Relaxed structures: Al4P2AsSb

Biaxial strain was applied to Al4P2AsSb in the (0001) plane. Positive strain is tensile. Indices refer to the conventional cell of the ordered crystal (R3m). The atoms and the rest of the lattice relaxed, so that the only stress is the imposed one.

Al4P2AsSb (R3m), -1.5% biaxial strain in the (0001) plane, relaxed in r2SCAN (VASP):
{"group": "R3m", "cell": {"a": 3.965, "c": 39.898}, "sites": [["Al", "3a", 0, 0, 0.004], ["Al", "3a", 0, 0, 0.255], ["Al", "3a", 0, 0, 0.4937], ["Al", "3a", 0, 0, 0.7489], ["As", "3a", 0, 0, 0.3163], ["P", "3a", 0, 0, 0.0635], ["P", "3a", 0, 0, 0.8084], ["Sb", "3a", 0, 0, 0.5601]]}

Al4P2AsSb (R3m), -1.5% biaxial strain in the (0001) plane, relaxed in PBEsol (VASP):
{"group": "R3m", "cell": {"a": 3.963, "c": 39.899}, "sites": [["Al", "3a", 0, 0, 0.0042], ["Al", "3a", 0, 0, 0.255], ["Al", "3a", 0, 0, 0.4936], ["Al", "3a", 0, 0, 0.7489], ["As", "3a", 0, 0, 0.3163], ["P", "3a", 0, 0, 0.0636], ["P", "3a", 0, 0, 0.8084], ["Sb", "3a", 0, 0, 0.5599]]}

Al4P2AsSb (R3m), -1.5% biaxial strain in the (0001) plane, relaxed in LDA (Quantum ESPRESSO):
{"group": "R3m", "cell": {"a": 3.931, "c": 39.562}, "sites": [["Al", "3a", 0, 0, 0.0041], ["Al", "3a", 0, 0, 0.2548], ["Al", "3a", 0, 0, 0.4938], ["Al", "3a", 0, 0, 0.749], ["As", "3a", 0, 0, 0.3162], ["P", "3a", 0, 0, 0.0636], ["P", "3a", 0, 0, 0.8085], ["Sb", "3a", 0, 0, 0.56]]}

Al4P2AsSb (R3m), -1.5% biaxial strain in the (0001) plane, relaxed in r2SCAN+D3(BJ) (VASP):
{"group": "R3m", "cell": {"a": 3.947, "c": 39.731}, "sites": [["Al", "3a", 0, 0, 0.0041], ["Al", "3a", 0, 0, 0.255], ["Al", "3a", 0, 0, 0.4937], ["Al", "3a", 0, 0, 0.7489], ["As", "3a", 0, 0, 0.3163], ["P", "3a", 0, 0, 0.0635], ["P", "3a", 0, 0, 0.8084], ["Sb", "3a", 0, 0, 0.56]]}

Al4P2AsSb (R3m), +1.5% biaxial strain in the (0001) plane, relaxed in r2SCAN (VASP):
{"group": "R3m", "cell": {"a": 4.086, "c": 39.322}, "sites": [["Al", "3a", 0, 0, 0.2515], ["Al", "3a", 0, 0, 0.5067], ["Al", "3a", 0, 0, 0.7457], ["Al", "3a", 0, 0, 0.9965], ["As", "3a", 0, 0, 0.6832], ["P", "3a", 0, 0, 0.1911], ["P", "3a", 0, 0, 0.9361], ["Sb", "3a", 0, 0, 0.4391]]}

Al4P2AsSb (R3m), +1.5% biaxial strain in the (0001) plane, relaxed in PBEsol (VASP):
{"group": "R3m", "cell": {"a": 4.084, "c": 39.255}, "sites": [["Al", "3a", 0, 0, 0.0036], ["Al", "3a", 0, 0, 0.2543], ["Al", "3a", 0, 0, 0.4931], ["Al", "3a", 0, 0, 0.7484], ["As", "3a", 0, 0, 0.3169], ["P", "3a", 0, 0, 0.0641], ["P", "3a", 0, 0, 0.8089], ["Sb", "3a", 0, 0, 0.5607]]}

Al4P2AsSb (R3m), +1.5% biaxial strain in the (0001) plane, relaxed in LDA (Quantum ESPRESSO):
{"group": "R3m", "cell": {"a": 4.051, "c": 38.926}, "sites": [["Al", "3a", 0, 0, 0.2515], ["Al", "3a", 0, 0, 0.5067], ["Al", "3a", 0, 0, 0.7459], ["Al", "3a", 0, 0, 0.9965], ["As", "3a", 0, 0, 0.6833], ["P", "3a", 0, 0, 0.191], ["P", "3a", 0, 0, 0.936], ["Sb", "3a", 0, 0, 0.4392]]}

Al4P2AsSb (R3m), +1.5% biaxial strain in the (0001) plane, relaxed in r2SCAN+D3(BJ) (VASP):
{"group": "R3m", "cell": {"a": 4.068, "c": 39.144}, "sites": [["Al", "3a", 0, 0, 0.0035], ["Al", "3a", 0, 0, 0.2544], ["Al", "3a", 0, 0, 0.4932], ["Al", "3a", 0, 0, 0.7484], ["As", "3a", 0, 0, 0.3168], ["P", "3a", 0, 0, 0.0639], ["P", "3a", 0, 0, 0.8089], ["Sb", "3a", 0, 0, 0.5609]]}

Al4P2AsSb (R3m), +3% biaxial strain in the (0001) plane, relaxed in r2SCAN (VASP):
{"group": "R3m", "cell": {"a": 4.146, "c": 39.055}, "sites": [["Al", "3a", 0, 0, 0.0032], ["Al", "3a", 0, 0, 0.254], ["Al", "3a", 0, 0, 0.4932], ["Al", "3a", 0, 0, 0.7483], ["As", "3a", 0, 0, 0.3169], ["P", "3a", 0, 0, 0.064], ["P", "3a", 0, 0, 0.8091], ["Sb", "3a", 0, 0, 0.5613]]}

Al4P2AsSb (R3m), +3% biaxial strain in the (0001) plane, relaxed in PBEsol (VASP):
{"group": "R3m", "cell": {"a": 4.144, "c": 38.957}, "sites": [["Al", "3a", 0, 0, 0.0033], ["Al", "3a", 0, 0, 0.2539], ["Al", "3a", 0, 0, 0.493], ["Al", "3a", 0, 0, 0.7482], ["As", "3a", 0, 0, 0.3171], ["P", "3a", 0, 0, 0.0642], ["P", "3a", 0, 0, 0.8091], ["Sb", "3a", 0, 0, 0.5612]]}

Al4P2AsSb (R3m), +3% biaxial strain in the (0001) plane, relaxed in LDA (Quantum ESPRESSO):
{"group": "R3m", "cell": {"a": 4.111, "c": 38.63}, "sites": [["Al", "3a", 0, 0, 0.0032], ["Al", "3a", 0, 0, 0.2538], ["Al", "3a", 0, 0, 0.4932], ["Al", "3a", 0, 0, 0.7482], ["As", "3a", 0, 0, 0.317], ["P", "3a", 0, 0, 0.0642], ["P", "3a", 0, 0, 0.8093], ["Sb", "3a", 0, 0, 0.5612]]}

Al4P2AsSb (R3m), +3% biaxial strain in the (0001) plane, relaxed in r2SCAN+D3(BJ) (VASP):
{"group": "R3m", "cell": {"a": 4.128, "c": 38.873}, "sites": [["Al", "3a", 0, 0, 0.2517], ["Al", "3a", 0, 0, 0.5069], ["Al", "3a", 0, 0, 0.746], ["Al", "3a", 0, 0, 0.9968], ["As", "3a", 0, 0, 0.683], ["P", "3a", 0, 0, 0.1909], ["P", "3a", 0, 0, 0.9359], ["Sb", "3a", 0, 0, 0.4388]]}

Al4P2AsSb (R3m), +3% biaxial strain in the (0001) plane, other dimensions held, relaxed in r2SCAN (VASP):
{"group": "R3m", "cell": {"a": 4.146, "c": 39.605}, "sites": [["Al", "3a", 0, 0, 0.0034], ["Al", "3a", 0, 0, 0.2541], ["Al", "3a", 0, 0, 0.4934], ["Al", "3a", 0, 0, 0.7485], ["As", "3a", 0, 0, 0.3167], ["P", "3a", 0, 0, 0.0638], ["P", "3a", 0, 0, 0.8089], ["Sb", "3a", 0, 0, 0.5612]]}

Al4P2AsSb (R3m), +3% biaxial strain in the (0001) plane, other dimensions held, relaxed in PBEsol (VASP):
{"group": "R3m", "cell": {"a": 4.144, "c": 39.57}, "sites": [["Al", "3a", 0, 0, 0.0035], ["Al", "3a", 0, 0, 0.2541], ["Al", "3a", 0, 0, 0.4932], ["Al", "3a", 0, 0, 0.7484], ["As", "3a", 0, 0, 0.3168], ["P", "3a", 0, 0, 0.064], ["P", "3a", 0, 0, 0.8089], ["Sb", "3a", 0, 0, 0.561]]}

Al4P2AsSb (R3m), +3% biaxial strain in the (0001) plane, other dimensions held, relaxed in LDA (Quantum ESPRESSO):
{"group": "R3m", "cell": {"a": 4.111, "c": 39.237}, "sites": [["Al", "3a", 0, 0, 0.0034], ["Al", "3a", 0, 0, 0.2539], ["Al", "3a", 0, 0, 0.4934], ["Al", "3a", 0, 0, 0.7485], ["As", "3a", 0, 0, 0.3167], ["P", "3a", 0, 0, 0.064], ["P", "3a", 0, 0, 0.809], ["Sb", "3a", 0, 0, 0.5611]]}

Al4P2AsSb (R3m), +3% biaxial strain in the (0001) plane, other dimensions held, relaxed in r2SCAN+D3(BJ) (VASP):
{"group": "R3m", "cell": {"a": 4.128, "c": 39.433}, "sites": [["Al", "3a", 0, 0, 0.2516], ["Al", "3a", 0, 0, 0.5067], ["Al", "3a", 0, 0, 0.7458], ["Al", "3a", 0, 0, 0.9966], ["As", "3a", 0, 0, 0.6832], ["P", "3a", 0, 0, 0.1911], ["P", "3a", 0, 0, 0.9362], ["Sb", "3a", 0, 0, 0.4388]]}
